Relaxed structures: Al4C3

Biaxial strain was applied to Al4C3 in the (0001) plane. Positive strain is tensile. The atoms and the rest of the lattice relaxed, so that the only stress is the imposed one.

Al4C3 (R-3m), -1.5% biaxial strain in the (0001) plane, relaxed in r2SCAN (VASP):
{"group": "R-3m", "cell": {"a": 3.284, "c": 25.023}, "sites": [["Al", "6c", 0, 0, 0.1301], ["Al", "6c", 0, 0, 0.2935], ["C", "3a", 0, 0, 0], ["C", "6c", 0, 0, 0.2171]]}

Al4C3 (R-3m), -1.5% biaxial strain in the (0001) plane, relaxed in LDA (CP2K):
{"group": "R-3m", "cell": {"a": 3.246, "c": 24.781}, "sites": [["Al", "6c", 0, 0, 0.1301], ["Al", "6c", 0, 0, 0.2935], ["C", "3a", 0, 0, 0], ["C", "6c", 0, 0, 0.217]]}

Al4C3 (R-3m), +1.5% biaxial strain in the (0001) plane, relaxed in r2SCAN (VASP):
{"group": "R-3m", "cell": {"a": 3.384, "c": 24.817}, "sites": [["Al", "6c", 0, 0, 0.1302], ["Al", "6c", 0, 0, 0.2935], ["C", "3a", 0, 0, 0], ["C", "6c", 0, 0, 0.2164]]}

Al4C3 (R-3m), +1.5% biaxial strain in the (0001) plane, relaxed in LDA (CP2K):
{"group": "R-3m", "cell": {"a": 3.345, "c": 24.581}, "sites": [["Al", "6c", 0, 0, 0.2065], ["Al", "6c", 0, 0, 0.3699], ["C", "3b", 0, 0, 0.5], ["C", "6c", 0, 0, 0.2836]]}

Al4C3 (R-3m), +3% biaxial strain in the (0001) plane, relaxed in r2SCAN (VASP):
{"group": "R-3m", "cell": {"a": 3.434, "c": 24.719}, "sites": [["Al", "6c", 0, 0, 0.1302], ["Al", "6c", 0, 0, 0.2935], ["C", "3a", 0, 0, 0], ["C", "6c", 0, 0, 0.2162]]}

Al4C3 (R-3m), +3% biaxial strain in the (0001) plane, relaxed in LDA (CP2K):
{"group": "R-3m", "cell": {"a": 3.394, "c": 24.484}, "sites": [["Al", "6c", 0, 0, 0.1301], ["Al", "6c", 0, 0, 0.2936], ["C", "3a", 0, 0, 0], ["C", "6c", 0, 0, 0.2162]]}

Al4C3 (R-3m), +3% biaxial strain in the (0001) plane, other dimensions held, relaxed in r2SCAN (VASP):
{"group": "R-3m", "cell": {"a": 3.434, "c": 24.918}, "sites": [["Al", "6c", 0, 0, 0.2066], ["Al", "6c", 0, 0, 0.3697], ["C", "3b", 0, 0, 0.5], ["C", "6c", 0, 0, 0.2837]]}

Al4C3 (R-3m), +3% biaxial strain in the (0001) plane, other dimensions held, relaxed in LDA (CP2K):
{"group": "R-3m", "cell": {"a": 3.394, "c": 24.679}, "sites": [["Al", "6c", 0, 0, 0.1302], ["Al", "6c", 0, 0, 0.2935], ["C", "3a", 0, 0, 0], ["C", "6c", 0, 0, 0.2163]]}
